Crystal record: SrGeTe2 (P4/mmm)

This crystal was modelled from CaGeTe2 (P4/mmm) by replacing Ca by Sr.

Method
The geometry is from r2SCAN (VASP, 500 eV cutoff) under symmetry constraints. Single-point runs followed with the hybrid HSE06 (VASP). Values from PBEsol (Quantum ESPRESSO) follow a separate relaxation.

Computing times, on virtual CPUs of a shared Intel Xeon server
Method | k-points | One run
r2SCAN (VASP) | 8×8×6 | not given
r2SCAN (GPAW) | 8×8×6 | 1.8 min on 2 CPUs
PBEsol (Quantum ESPRESSO) | 8×8×6 | not given
TASK (VASP) | 8×8×6 | not given
r2SCAN+SOC (VASP) | 8×8×6 | not given
HSE06 (VASP) | 5×5×3 | not given
RPA@r2SCAN (VASP) | n/a | not given
One run is the wall time to compute the 4-atom cell from scratch, at fixed geometry with those k-points, plus any analysis of its bands, orbitals and charges, which differs between methods. The RPA's time for a cell covers about twenty starts of its program, on the primitive cell and several k-meshes, which count as one run.

A machine-learned potential finds that this structure, once disturbed, distorts and gains at least 80 meV per atom. Spin-orbit coupling is left out of the properties listed below, though the crystal holds Te. A review of the runs doubts the harmonic-mean electron mass from r2SCAN (VASP), as the result may have an error that comes from the set-up or the analysis.

Structure
data_SrGeTe2
_symmetry_space_group_name_H-M 'P4/mmm'
_symmetry_Int_Tables_number 123
_cell_length_a 4.525
_cell_length_b 4.525
_cell_length_c 6.43
_cell_angle_alpha 90
_cell_angle_beta 90
_cell_angle_gamma 90
loop_
_atom_site_label
_atom_site_fract_x
_atom_site_fract_y
_atom_site_fract_z
Sr1 0 0 0
Ge1 0.5 0.5 0.5
Te1 0 0 0.5
Te2 0.5 0.5 0

Sr has 6 Te at 3.20 to 3.21 Å; Ge has 6 Te at 3.20 to 3.21 Å.

Properties
Property | Method and value
Band gap (eV) | r2SCAN gives 0.98, HSE06 gives 1.23, PBEsol gives 0.74
Formation energy (eV/atom) | r2SCAN gives −0.885, PBEsol gives −0.780
Volume per atom (Å³) | r2SCAN gives 32.91, PBEsol gives 31.41
Harmonic-mean electron mass (m_e) | r2SCAN gives 0.126, PBEsol gives 0.125

In r2SCAN the gap is indirect; the valence edge is mainly Te p; the conduction edge is mainly Ge p.

Stability
At 0 K, the machine-learned potential PET-OMAD-S finds it unstable, with imaginary vibration at the zone centre (down to 119i cm⁻¹). The RPA's numerical error is about 5 meV per atom in a crystal with a clear gap and 15 in one without, or at times three times that, so it doesn't resolve smaller differences. In RPA@r2SCAN (VASP), at the r2SCAN geometry, this crystal's formation energy from the elements is −0.852 eV/atom.